Crystal record: Al8P7As (Fmm2)

Al8P7As was modelled from Ga8P7As (Fmm2; itself made from GaP by substitution) by replacing Ga by Al.

Method
Structure relaxed by r2SCAN in the program VASP. Also run on that structure: the hybrid HSE06 (VASP). Relaxed separately: PBEsol (VASP).

Computing times, on virtual CPUs of a shared Intel Xeon server
Method | k-points | One run
r2SCAN (VASP) | 4×4×4 | 4.2 min on 2 CPUs
PBEsol (VASP) | 4×4×4 | 3.1 min on 1 CPU
mBJ (VASP) | 4×4×4 | 9.1 min on 1 CPU
MGGAC (VASP) | 4×4×4 | 4.8 min on 1 CPU
SCAN0 (VASP) | 3×3×3 | 6.6 min on 12 CPUs
HSE06 (VASP) | 3×3×3 | 4.6 min on 12 CPUs
One run is the wall time to compute the 16-atom cell from scratch, at fixed geometry with those k-points, plus any analysis of its bands, orbitals and charges, which differs between methods. Semilocal runs correct the energies, forces and stresses of HSE06 (VASP) for a coarse k-mesh, and a single run's time leaves them out.

The formation energy's elemental references include orthorhombic P. The HSE06 k-mesh is coarse, which can put its gap about 0.05 eV off.

Structure
Orthorhombic, Fmm2 (No. 42), with a = 7.774 Å, b = 15.548 Å, c = 10.992 Å
P 8c (0, 0.2516, 0.3751), 16e (0.250, 0.1259, 0.1250), 4a (0, 0, 0.8750)
Al 8b (1/4, 1/4, 0.4991), 8c (0, 0.1287, 0.2480), 8d (0.245, 0, 0.0030), 8c (0, 0.3755, 0.2499)
As 4a (0, 0, 0.3749)

Stability
At 0 K, the machine-learned potential MACE-MPA-0+D3(BJ) finds no imaginary vibration in a supercell of 64 atoms.

Properties
Band gap (eV): r2SCAN gives 1.82, HSE06 gives 2.18, PBEsol gives 1.35
Formation energy (eV/atom): r2SCAN gives −0.732, PBEsol gives −0.555
Volume per atom (Å³): r2SCAN gives 20.76, PBEsol gives 20.76
Harmonic-mean electron mass (m_e): r2SCAN gives 0.316, PBEsol gives 0.310
Harmonic-mean hole mass (m_e): r2SCAN gives 0.35, PBEsol gives 0.33

In r2SCAN the gap is indirect; the valence edge is mainly P p; the conduction edge is mainly Al p and P s. SCAN0 typically makes a semiconductor's gap 0.7 eV too wide. The hybrid SCAN0 in the program VASP disagrees on the band gap, giving 3.07 eV.